In5B3As5Sb3 (R3m)

In5B3As5Sb3 was built from In5Ga3As5Sb3 (R3m; itself made from InAs by substitution) by replacing Ga by B.

How was it computed?
The geometry is from r2SCAN (VASP, 520 eV cutoff) under symmetry constraints. Values from PBEsol (VASP) and the machine-learned potential PET-OMAD-S follow a separate relaxation.

Computing times, on virtual CPUs of a shared Intel Xeon server
Method | k-points | One run
r2SCAN (VASP) | 8×8×8 | 6.1 min on 16 CPUs
PBEsol (VASP) | 8×8×8 | 6.2 min on 16 CPUs
rMS-RPBEl (VASP) | 8×8×8 | 7.5 min on 16 CPUs
PET-OMAD-S | n/a | under 1 s on 1 CPU
One run is the wall time to compute the 16-atom cell from scratch, at fixed geometry with those k-points, plus any analysis of its bands, orbitals and charges, which differs between methods.

A machine-learned potential finds that this structure, once disturbed, distorts and gains at least 203 meV per atom. The density of states is a broadened average over interpolated bands, and can be 20% or more from the value at the Fermi level itself.

What does the calculation predict?
Formation energy (eV/atom): r2SCAN gives 0.261, PBEsol gives 0.366, PET-OMAD-S gives 0.349
Volume per atom (Å³): r2SCAN gives 25.19, PBEsol gives 24.52, PET-OMAD-S gives 24.31
Bulk modulus (GPa): PET-OMAD-S gives 55
Density of states within 0.4 eV of E_F (states/eV per atom): r2SCAN gives 0.17, PBEsol gives 0.25

It has no band gap in r2SCAN.

What is known of its stability?
At 0 K, PET-OMAD-S finds a vibration that is very soft or unstable. In r2SCAN it is unstable against its elements.

Where are the atoms?
Trigonal, R3m (No. 160, hexagonal axes), with a = 4.100 Å, c = 83.077 Å
B 3a (0, 0, 0.3384), 3a (0, 0, 0.8471), 3a (0, 0, 0.5962)
As 3a (0, 0, 0.9984), 3a (0, 0, 0.7464), 3a (0, 0, 0.5071), 3a (0, 0, 0.2555), 3a (0, 0, 0.6208)
In 3a (0, 0, 0.7151), 3a (0, 0, 0.0922), 3a (0, 0, 0.4756), 3a (0, 0, 0.2242), 3a (0, 0, 0.9667)
Sb 3a (0, 0, 0.3658), 3a (0, 0, 0.1259), 3a (0, 0, 0.8744)